Relaxed structures: InGaSSe

Biaxial strain was applied to a sheet of InGaSSe in its plane. Positive strain is tensile. Only the atoms relaxed in the strained cells.

A sheet of InGaSSe, relaxed in PBEsol (VASP):
4
Lattice="3.7677 0 0 -1.8838 3.2629 0 0 0 18.0259" pbc="T T F"
Se 1.884 1.088 6.504
In 0 2.175 7.913
Ga 0 2.175 10.52
S 1.884 1.088 11.522

A sheet of InGaSSe, -1.5% biaxial strain in its plane, relaxed in PBEsol (VASP):
4
Lattice="3.711 0 0 -1.8555 3.2138 0 0 0 18.0259" pbc="T T F"
Se 1.855 1.071 6.474
In 0 2.143 7.916
Ga 0 2.143 10.52
S 1.855 1.071 11.548

A sheet of InGaSSe, -0.75% biaxial strain in its plane, relaxed in PBEsol (VASP):
4
Lattice="3.7392 0 0 -1.8696 3.2383 0 0 0 18.0259" pbc="T T F"
Se 1.87 1.079 6.489
In 0 2.159 7.914
Ga 0 2.159 10.52
S 1.87 1.079 11.535

A sheet of InGaSSe, +0.75% biaxial strain in its plane, relaxed in PBEsol (VASP):
4
Lattice="3.7957 0 0 -1.8979 3.2872 0 0 0 18.0259" pbc="T T F"
Se 1.898 1.096 6.518
In 0 2.191 7.912
Ga 0 2.191 10.519
S 1.898 1.096 11.509

A sheet of InGaSSe, +1.5% biaxial strain in its plane, relaxed in PBEsol (VASP):
4
Lattice="3.824 0 0 -1.912 3.3117 0 0 0 18.0259" pbc="T T F"
Se 1.912 1.104 6.533
In 0 2.208 7.91
Ga 0 2.208 10.519
S 1.912 1.104 11.496
